Relaxed structures: Sc2Pt3Si2

The outermost plane of Sc on both faces of a (010) film of Sc2Pt3Si2 was replaced by Zr, Lu or Hf. The film has 14 atoms in its cell. They relaxed, at the in-plane lattice that an earlier step gave it.

A (010) film of Sc2Pt3Si2, about 9 Å thick, relaxed in PBEsol (GPAW):
14
Lattice="4.0284 0 0 0 6.3387 0 0 0 20.2576" pbc="T T F"
Si 2.014 0.381 6.554
Sc 0 2.542 6.69
Pt 2.014 4.345 7.387
Pt 0 0.027 7.966
Pt 2.014 1.938 8.744
Si 2.014 5.905 9.266
Sc 0 3.878 9.47
Sc 0 0.709 10.788
Si 2.014 2.736 10.991
Pt 2.014 5.107 11.513
Pt 0 3.196 12.291
Pt 2.014 1.176 12.871
Sc 0 5.712 13.568
Si 2.014 3.55 13.704

A (010) film of Sc2Pt3Si2, about 9 Å thick, with Zr for the outermost Sc, relaxed in PBEsol (GPAW):
14
Lattice="4.0284 0 0 0 6.3387 0 0 0 20.1497" pbc="T T F"
Si 2.014 0.374 6.425
Zr 0 2.553 6.634
Pt 2.014 4.332 7.265
Pt 0 0.049 7.922
Pt 2.014 1.94 8.666
Si 2.014 5.871 9.189
Sc 0 3.897 9.474
Sc 0 0.728 10.676
Si 2.014 2.701 10.961
Pt 2.014 5.109 11.484
Pt 0 3.218 12.227
Pt 2.014 1.163 12.885
Zr 0 5.723 13.516
Si 2.014 3.543 13.725

A (010) film of Sc2Pt3Si2, about 9 Å thick, with Lu for the outermost Sc, relaxed in PBEsol (GPAW):
14
Lattice="4.0284 0 0 0 6.3387 0 0 0 20.1497" pbc="T T F"
Si 2.014 0.341 6.481
Lu 0 2.56 6.493
Pt 2.014 4.364 7.325
Pt 0 0.016 7.923
Pt 2.014 1.943 8.683
Si 2.014 5.92 9.227
Sc 0 3.872 9.396
Sc 0 0.703 10.754
Si 2.014 2.75 10.923
Pt 2.014 5.112 11.467
Pt 0 3.186 12.227
Pt 2.014 1.195 12.824
Si 2.014 3.51 13.668
Lu 0 5.729 13.657

A (010) film of Sc2Pt3Si2, about 9 Å thick, with Hf for the outermost Sc, relaxed in PBEsol (GPAW):
14
Lattice="4.0284 0 0 0 6.3387 0 0 0 20.1497" pbc="T T F"
Si 2.014 0.367 6.397
Hf 0 2.55 6.677
Pt 2.014 4.328 7.248
Pt 0 0.05 7.916
Pt 2.014 1.944 8.666
Si 2.014 5.87 9.179
Sc 0 3.907 9.485
Sc 0 0.738 10.665
Si 2.014 2.701 10.971
Pt 2.014 5.114 11.484
Pt 0 3.219 12.234
Pt 2.014 1.158 12.902
Hf 0 5.719 13.472
Si 2.014 3.537 13.753
